La2YSe3 (Immm)

La2YSe3 was derived from LaSe (Fm-3m) by replacing 33.3% of the La by Y in an ordered pattern.

Structure relaxed by PBEsol in the program VASP. Relaxed separately: the machine-learned potential PET-OMAD-S.

Computing times, on virtual CPUs of a shared server
Method | k-points | One run
PBEsol (VASP) | 8×8×8 | 4 min on 1 CPU
r2SCAN+rVV10 (VASP) | 8×8×8 | 25 min on 2 CPUs
PET-OMAD-S | n/a | under 1 s on 1 CPU
One run is the wall time to compute the 6-atom cell from scratch, at fixed geometry with those k-points, plus any analysis of its bands, orbitals and charges, which differs between methods.

The plasma energy is the unscreened one, from the bands' slopes on the Fermi surface, which was sampled on a fine grid of its own, and not on the k-mesh. It is not the plasmon's energy, which is shifted by transitions between bands. Among metals that have been measured, Drude fits to optical data mostly come within 10% of such values for simple and noble metals. They are up to about 40% lower for transition metals and their compounds, and lower still for strongly correlated ones. The mean over directions is a root mean square. The product ρλ of resistivity and mean free path follows from the Fermi surface alone, which was sampled on a fine grid of its own, and not on the k-mesh. It assumes one mean free path λ for all electrons, and gives neither ρ nor λ by itself. The smaller it is, the less resistivity a thin film's or wire's surfaces add. As a guide to real films it is rough: among metals that have been measured, fits to resistivity against thickness match it for some, and are larger for most, at times tenfold. The mean over directions is a harmonic one.

The crystal is orthorhombic (Immm). Its primitive cell in extended XYZ format, in Å:
6
Lattice="-2.9447 0 -2.9447 0 -5.9284 0 -5.913 -2.9642 2.9683" pbc="T T T"
Se 0 -2.964 0
Se -2.861 -5.928 -0.083
Se -5.996 -2.964 0.107
Y 0 0 0
La -2.985 -2.964 0.04
La -5.873 -5.928 -0.017

Property | PBEsol | PET-OMAD-S
Formation energy (eV/atom) | −1.960 | −1.859
Volume per atom (Å³) | 25.84 | 25.73
Drude plasma energy (mean over directions), in eV | 5.36 | n/a
Resistivity times mean free path, ρλ (mean over directions), in 10⁻¹⁶ Ω m² | 12.3 | n/a

It has no band gap in PBEsol, and the states at the Fermi level are mainly La d, Y d and La f.

At 0 K, PET-OMAD-S finds no imaginary vibration in a supercell of 24 atoms. Its PBEsol energy of mixing from LaSe and YSe in the Fm-3m structure is +10 meV/atom.